Relaxed structures: BaW4O12

One point defect at a time was put into BaW4O12: O vacancy; O interstitial. The perfect cell has 34 atoms. Its lattice was held, and the atoms relaxed.

A neutral O vacancy in BaW4O12 (Im-3m), 34-atom cell, relaxed in r2SCAN:
{"group": "Amm2", "cell": {"a": 7.725, "b": 10.925, "c": 10.925}, "sites": [["Ba", "2a", 0, 0, 0.0009], ["Ba", "2b", 0.5, 0, 0.4987], ["O", "2a", 0, 0, 0.248], ["O", "2b", 0.5, 0, 0.2513], ["O", "2b", 0.5, 0, 0.7553], ["O", "4d", 0, 0.2493, 0.0003], ["O", "4e", 0.5, 0.2486, 0.4999], ["O", "8f", 0.2435, 0.1243, 0.8736], ["O", "8f", 0.2467, 0.1227, 0.6259], ["O", "8f", 0.2493, 0.1247, 0.1238], ["O", "8f", 0.2507, 0.1243, 0.3756], ["W", "4c", 0.2501, 0, 0.2496], ["W", "4c", 0.2574, 0, 0.7501], ["W", "8f", 0.249, 0.2498, 0.4998]]}

A neutral O vacancy in BaW4O12 (Im-3m), 34-atom cell, relaxed in PBEsol:
{"group": "Amm2", "cell": {"a": 7.716, "b": 10.912, "c": 10.912}, "sites": [["Ba", "2a", 0, 0, 0.002], ["Ba", "2b", 0.5, 0, 0.4982], ["O", "2a", 0, 0, 0.2476], ["O", "2b", 0.5, 0, 0.2518], ["O", "2b", 0.5, 0, 0.7546], ["O", "4d", 0, 0.2489, 0.0006], ["O", "4e", 0.5, 0.2486, 0.4993], ["O", "8f", 0.2429, 0.1241, 0.8736], ["O", "8f", 0.2476, 0.1227, 0.6257], ["O", "8f", 0.2494, 0.1245, 0.1237], ["O", "8f", 0.2507, 0.1242, 0.3757], ["W", "4c", 0.2501, 0, 0.2496], ["W", "4c", 0.2583, 0, 0.7503], ["W", "8f", 0.2491, 0.2496, 0.4999]]}

A neutral O interstitial in BaW4O12 (Im-3m), 34-atom cell, relaxed in r2SCAN:
{"group": "P4/mmm", "cell": {"a": 7.725, "c": 7.725}, "sites": [["Ba", "1a", 0, 0, 0], ["Ba", "1d", 0.5, 0.5, 0.5], ["O", "1c", 0.5, 0.5, 0], ["O", "4j", 0.2479, 0.2479, 0], ["O", "4k", 0.2503, 0.2503, 0.5], ["O", "8s", 0, 0.2485, 0.2483], ["O", "8t", 0.2484, 0.5, 0.2546], ["W", "8r", 0.2503, 0.2503, 0.2498]]}

A neutral O interstitial in BaW4O12 (Im-3m), 34-atom cell, relaxed in PBEsol:
{"group": "P4/mmm", "cell": {"a": 7.716, "c": 7.716}, "sites": [["Ba", "1a", 0, 0, 0], ["Ba", "1d", 0.5, 0.5, 0.5], ["O", "1c", 0.5, 0.5, 0], ["O", "4j", 0.2478, 0.2478, 0], ["O", "4k", 0.2506, 0.2506, 0.5], ["O", "8s", 0, 0.2483, 0.2481], ["O", "8t", 0.2491, 0.5, 0.2543], ["W", "8r", 0.2502, 0.2502, 0.2499]]}
